Computed properties of YSc4GaN6 (P4mm)

This crystal was modelled from YSc4AlN6 (P4mm; itself made from ScN by substitution) by replacing Al by Ga.

How was it computed?
We optimised the atoms and lattice with plane-wave PBEsol in VASP, keeping the symmetry. We then ran the hybrid HSE03 (VASP) and r2SCAN (VASP) on the result. For comparison we relaxed it with the machine-learned potential MACE-MPA-0.

Computing times, on virtual CPUs of a shared server
Method | k-points | One run
PBEsol (VASP) | 10×10×2 | 2.5 min on 4 CPUs
r2SCAN (VASP) | 10×10×2 | 9.7 min on 4 CPUs
HSE03 (VASP) | 5×5×1 | 14 min on 6 CPUs
MACE-MPA-0 | n/a | under 1 s on 1 CPU
One run is the wall time to compute the 12-atom cell from scratch, at fixed geometry with those k-points, plus any analysis of its bands, orbitals and charges, which differs between methods.

A machine-learned potential finds that this structure, once disturbed, distorts and gains at least 19 meV per atom.

Where are the atoms?
The crystal is tetragonal, P4mm (No. 99), with a = 3.189 Å, c = 13.680 Å. Its sites are N 1a (0, 0, 0.1698), 1b (1/2, 1/2, 0.3334), 1a (0, 0, 0.4903), 1b (1/2, 1/2, 0.6790), 1a (0, 0, 0.8444), 1b (1/2, 1/2, 0.0068); Ga 1b (1/2, 1/2, 0.4815); Sc 1a (0, 0, 0.0016), 1b (1/2, 1/2, 0.1645), 1a (0, 0, 0.3287), 1b (1/2, 1/2, 0.8390); Y 1a (0, 0, 0.6610). Y has 6 N at 2.27 to 2.51 Å; Sc has 6 N at 2.15 to 2.31 Å; Ga has 5 N at 2.03 to 2.26 Å.

What is known of its stability?
At 0 K, MACE-MPA-0 finds it unstable, with imaginary vibration at the zone centre (down to 197i cm⁻¹).

What does the calculation predict?
Property | Method and value
Band gap (eV) | PBEsol gives 0.00, HSE03 gives 0.80, r2SCAN gives 0.41
Formation energy (eV/atom) | PBEsol gives −1.663, MACE-MPA-0 gives −1.524
Volume per atom (Å³) | PBEsol gives 11.59, MACE-MPA-0 gives 12.03

It has no band gap in PBEsol.